Relaxed structures: SnPSe3

A uniaxial stress strained SnPSe3 along [100]. Positive strain is tensile. The atoms and the rest of the lattice relaxed, so that the only stress is the imposed one.

SnPSe3 (P21/c), relaxed in PBE (GPAW):
{"group": "P2_1/c", "cell": {"a": 6.954, "b": 7.856, "c": 12.03, "beta": 124.2}, "sites": [["P", "4e", 0.377, 0.1033, 0.4312], ["Se", "4e", 0.1228, 0.5111, 0.7329], ["Se", "4e", 0.2082, 0.1963, 0.5334], ["Se", "4e", 0.3997, 0.6928, 0.5627], ["Sn", "4e", 0.2466, 0.624, 0.2102]]}

SnPSe3 (P21/c), -1% uniaxial strain along [100], relaxed in PBE (GPAW):
{"group": "P2_1/c", "cell": {"a": 6.885, "b": 7.881, "c": 12.035, "beta": 123.96}, "sites": [["P", "4e", 0.3766, 0.1029, 0.4315], ["Se", "4e", 0.124, 0.5121, 0.7338], ["Se", "4e", 0.2043, 0.1956, 0.5326], ["Se", "4e", 0.3991, 0.693, 0.5624], ["Sn", "4e", 0.2494, 0.6222, 0.2111]]}

SnPSe3 (P21/c), -2% uniaxial strain along [100], relaxed in PBE (GPAW):
{"group": "P2_1/c", "cell": {"a": 6.815, "b": 7.904, "c": 12.042, "beta": 123.72}, "sites": [["P", "4e", 0.3762, 0.1025, 0.4318], ["Se", "4e", 0.1253, 0.513, 0.7348], ["Se", "4e", 0.2003, 0.1951, 0.5319], ["Se", "4e", 0.3986, 0.6931, 0.562], ["Sn", "4e", 0.2522, 0.6202, 0.2118]]}

SnPSe3 (P21/c), -3% uniaxial strain along [100], relaxed in PBE (GPAW):
{"group": "P2_1/c", "cell": {"a": 6.746, "b": 7.927, "c": 12.049, "beta": 123.49}, "sites": [["P", "4e", 0.3758, 0.1023, 0.4321], ["Se", "4e", 0.1266, 0.5137, 0.7358], ["Se", "4e", 0.1964, 0.1946, 0.5312], ["Se", "4e", 0.3981, 0.6931, 0.5617], ["Sn", "4e", 0.2553, 0.6182, 0.2126]]}

SnPSe3 (P21/c), -3% uniaxial strain along [100], other dimensions held, relaxed in PBE (GPAW):
{"group": "P2_1/c", "cell": {"a": 6.746, "b": 7.856, "c": 11.917, "beta": 123.39}, "sites": [["P", "4e", 0.3757, 0.1037, 0.4327], ["Se", "4e", 0.1245, 0.5122, 0.7343], ["Se", "4e", 0.1976, 0.1964, 0.5336], ["Se", "4e", 0.3975, 0.6907, 0.5611], ["Sn", "4e", 0.2561, 0.6175, 0.2158]]}
